Relaxed structures: PtPdTe2S2

In PtPdTe2S2, one S atom in 8 (next to 2 Pd and 1 Pt) was replaced by Cl or Br. All runs used one cell of 24 atoms, in which the atoms and the lattice relaxed.

PtPdTe2S2 (Pm), relaxed in r2SCAN+D3(BJ) (VASP) (doubtful: the cell's symmetry or starting geometry may have kept it from a lower structure):
{"group": "Pm", "cell": {"a": 4.851, "b": 3.813, "c": 6.66, "beta": 90.83}, "sites": [["Pd", "1b", 0.0218, 0.5, 0.3303], ["Pt", "1a", 0.0137, 0, 0.8344], ["S", "1a", 0.2514, 0, 0.1633], ["S", "1b", 0.2668, 0.5, 0.6833], ["Te", "1a", 0.731, 0, 0.4963], ["Te", "1b", 0.7152, 0.5, 0.9925]]}

PtPdTe2S2 (Pm), relaxed in rev-vdW-DF2 (VASP):
{"group": "Pm", "cell": {"a": 4.837, "b": 3.846, "c": 6.682, "beta": 90.32}, "sites": [["Pd", "1b", 0.0223, 0.5, 0.3317], ["Pt", "1a", 0.0157, 0, 0.8341], ["S", "1a", 0.2557, 0, 0.1627], ["S", "1b", 0.2655, 0.5, 0.6764], ["Te", "1a", 0.7254, 0, 0.4984], ["Te", "1b", 0.7153, 0.5, 0.9967]]}

Cl substituting for S (next to 2 Pd and 1 Pt) in PtPdTe2S2 (Pm), 1 in 8, relaxed in r2SCAN+D3(BJ) (VASP) (doubtful: the cell's symmetry or starting geometry may have kept it from a lower structure):
24
Lattice="-4.8972 0 6.6224 4.9867 0 6.6867 -4.9419 7.6273 -0.0321" pbc="T T T"
Pt 0.079 0 1.143
S -3.67 5.677 2.185
Te -1.343 3.909 3.316
Te -1.326 0 3.356
Pd 0.076 1.988 4.402
Pd -4.866 5.639 4.369
Cl 1.458 0 5.524
S -3.7 3.804 5.537
S -3.659 0 5.585
S 1.242 3.823 5.569
Te -1.325 1.889 6.644
Te -6.267 5.738 6.612
Te -1.313 5.698 6.742
Te 3.629 1.929 6.774
Pt -4.822 3.841 7.733
Pt 0.138 0 7.77
Pt 0.12 3.786 7.765
S 1.378 1.887 8.738
S -3.564 5.74 8.706
S -3.625 1.951 8.84
Te -1.221 0 9.959
Te -1.298 3.719 9.971
Pd 0.179 1.886 11.122
Pd -4.763 5.741 11.09

Cl substituting for S (next to 2 Pd and 1 Pt) in PtPdTe2S2 (Pm), 1 in 8, relaxed in rev-vdW-DF2 (VASP):
24
Lattice="-4.8815 0 6.6693 4.9351 0 6.7077 -4.9083 7.6925 -0.0192" pbc="T T T"
Pt 0.089 0 1.135
S -3.628 5.73 2.207
Te -1.367 3.927 3.33
Te -1.34 0 3.36
Pd 0.074 1.998 4.422
Pd -4.834 5.695 4.403
S -3.628 0 5.614
Cl 1.436 0 5.562
S -3.664 3.846 5.577
S 1.244 3.847 5.596
Te -1.353 1.905 6.673
Te -6.262 5.788 6.654
Te 3.581 1.952 6.775
Te -1.327 5.74 6.756
Pt 0.109 0 7.824
Pt 0.109 3.817 7.806
Pt -4.799 3.875 7.787
S 1.337 1.902 8.827
S -3.571 5.791 8.808
S -3.601 1.962 8.895
Te -1.279 0 10.021
Te -1.34 3.765 10.019
Pd 0.15 1.908 11.17
Pd -4.758 5.784 11.151

Br substituting for S (next to 2 Pd and 1 Pt) in PtPdTe2S2 (Pm), 1 in 8, relaxed in r2SCAN+D3(BJ) (VASP) (doubtful: the cell's symmetry or starting geometry may have kept it from a lower structure):
24
Lattice="-4.9494 0 6.6411 5.0057 0 6.6813 -4.9776 7.6478 -0.0201" pbc="T T T"
Pt 0.081 0 1.134
S -3.713 5.689 2.186
Te -1.351 0 3.333
Te -1.365 3.923 3.31
Pd 0.047 2.005 4.392
Pd -4.931 5.643 4.372
Br 1.481 0 5.507
S -3.696 0 5.607
S -3.743 3.822 5.559
S 1.235 3.826 5.58
Te -6.326 5.754 6.636
Te -1.349 1.894 6.656
Te -1.303 5.699 6.736
Te 3.675 1.949 6.756
Pt 0.111 0 7.797
Pt 0.106 3.784 7.778
Pt -4.871 3.864 7.758
S 1.345 1.884 8.793
S -3.685 1.959 8.847
S -3.633 5.764 8.773
Te -1.248 0 9.978
Te -1.337 3.725 9.971
Pd 0.152 1.895 11.134
Pd -4.826 5.753 11.114

Br substituting for S (next to 2 Pd and 1 Pt) in PtPdTe2S2 (Pm), 1 in 8, relaxed in rev-vdW-DF2 (VASP):
24
Lattice="-4.9179 0 6.6935 4.9527 0 6.7182 -4.9353 7.7137 -0.0124" pbc="T T T"
Pt 0.09 0 1.134
S -3.662 5.74 2.207
Te -1.359 0 3.348
Te -1.38 3.95 3.332
Pd 0.047 2.019 4.42
Pd -4.888 5.695 4.408
S -3.656 0 5.642
Br 1.452 0 5.551
S -3.695 3.859 5.603
S 1.241 3.855 5.615
Te -1.372 1.912 6.695
Te -6.308 5.802 6.683
Te 3.62 1.971 6.784
Te -1.315 5.743 6.772
Pt 0.101 3.813 7.831
Pt -4.834 3.9 7.819
Pt 0.091 0 7.855
S 1.322 1.899 8.877
S -3.644 1.973 8.913
S -3.614 5.814 8.865
Te -1.363 3.764 10.038
Te -1.282 0 10.053
Pd 0.139 1.915 11.205
Pd -4.796 5.798 11.193
